Relaxed structures: SnCd3Se4

The Cd and Sn atoms of SnCd3Se4 were arranged in different patterns on the sites that they share. All patterns used one cell of 16 atoms with 8 of these sites, and the atoms and the lattice relaxed.

SnCd3Se4 (Fmmm), relaxed in r2SCAN (VASP):
{"group": "Fmmm", "cell": {"a": 8.175, "b": 8.185, "c": 11.468}, "sites": [["Cd", "4b", 0, 0, 0.5], ["Cd", "8f", 0.25, 0.25, 0.25], ["Se", "8e", 0.25, 0.25, 0], ["Se", "8i", 0, 0, 0.2568], ["Sn", "4a", 0, 0, 0]]}

SnCd3Se4 (Fmmm), relaxed in PBEsol (VASP):
{"group": "Fmmm", "cell": {"a": 8.079, "b": 8.087, "c": 11.372}, "sites": [["Cd", "4b", 0, 0, 0.5], ["Cd", "8f", 0.25, 0.25, 0.25], ["Se", "8e", 0.25, 0.25, 0], ["Se", "8i", 0, 0, 0.2556], ["Sn", "4a", 0, 0, 0]]}

SnCd3Se4 (Pmmm), relaxed in r2SCAN (VASP):
{"group": "Pmmm", "cell": {"a": 4.079, "b": 5.781, "c": 8.137}, "sites": [["Cd", "1a", 0, 0, 0], ["Cd", "2t", 0.5, 0.5, 0.2458], ["Se", "1e", 0, 0.5, 0], ["Se", "1g", 0, 0.5, 0.5], ["Se", "2s", 0.5, 0, 0.2397], ["Sn", "1c", 0, 0, 0.5]]}

SnCd3Se4 (Pmmm), relaxed in PBEsol (VASP):
{"group": "Pmmm", "cell": {"a": 4.048, "b": 5.706, "c": 8.05}, "sites": [["Cd", "1a", 0, 0, 0], ["Cd", "2t", 0.5, 0.5, 0.2461], ["Se", "1e", 0, 0.5, 0], ["Se", "1g", 0, 0.5, 0.5], ["Se", "2s", 0.5, 0, 0.2404], ["Sn", "1c", 0, 0, 0.5]]}

SnCd3Se4 (Cmmm), relaxed in r2SCAN (VASP):
{"group": "Cmmm", "cell": {"a": 8.151, "b": 11.521, "c": 4.09}, "sites": [["Cd", "2b", 0, 0.5, 0], ["Cd", "4f", 0.25, 0.25, 0.5], ["Se", "4h", 0.2408, 0.5, 0.5], ["Se", "4i", 0, 0.2551, 0], ["Sn", "2a", 0, 0, 0]]}

SnCd3Se4 (P2/c), relaxed in PBEsol (VASP):
{"group": "P2/c", "cell": {"a": 6.972, "b": 8.078, "c": 6.999, "beta": 109.18}, "sites": [["Cd", "2e", 0, 0.1247, 0.25], ["Cd", "2e", 0, 0.3722, 0.75], ["Cd", "2f", 0.5, 0.124, 0.75], ["Se", "4g", 0.2395, 0.37, 0.5014], ["Se", "4g", 0.2469, 0.1181, 0.9931], ["Sn", "2f", 0.5, 0.3708, 0.25]]}
